Crystal record: WCr2B3 (Cmcm)

WCr2B3 was derived from WCr2B3 (Amm2; itself made from CrB by substitution) by rearranging the Cr and W atoms into a pattern of space group Cmcm.

Method
Structure relaxed by PBEsol in the program GPAW. Also run on that structure: r2SCAN (VASP). Relaxed separately: the machine-learned potential SevenNet-0.

Computing times, on virtual CPUs of a shared server
Method | k-points | One run
PBEsol (GPAW) | 4×11×11 | 3.6 min on 8 CPUs
r2SCAN (VASP) | 4×11×11 | not given
SevenNet-0 | n/a | under 1 s on 1 CPU
One run is the wall time to compute the 12-atom cell from scratch, at fixed geometry with those k-points, plus any analysis of its bands, orbitals and charges, which differs between methods.

The density of states is a broadened average over interpolated bands, and can be 20% or more from the value at the Fermi level itself. The properties listed below are for a state with no moment on Cr. The k-mesh alone can make changes of about 3% in the density of states, so its trend here is hardly resolved.

Structure
The crystal is orthorhombic (Cmcm). Its primitive cell in extended XYZ format, in Å:
12
Lattice="0 8.8685 0 -1.5078 0 4.0144 1.5078 0 4.0144" pbc="T T T"
B 0 4.471 3.547
B 0 2.956 4.573
B 0 1.442 3.547
B 0 0.036 4.56
B 0 7.39 3.534
B 0 5.876 4.56
Cr 0 4.428 1.184
Cr 0 1.484 1.184
Cr 0 8.862 6.924
Cr 0 5.918 6.924
W 0 7.39 1.233
W 0 2.956 6.874

Stability
At 0 K, SevenNet-0 finds no imaginary vibration in a supercell of 48 atoms.

Properties
Method | Formation energy (eV/atom) | Volume per atom (Å³) | Bulk modulus (GPa) | Density of states within 0.4 eV of E_F (states/eV per atom)
PBEsol | −0.506 | 8.95 | n/a | 0.64
SevenNet-0 | −0.564 | 9.17 | 315 | n/a
r2SCAN | n/a | n/a | n/a | 0.57

It has no band gap in PBEsol, and the states at the Fermi level are mainly Cr d.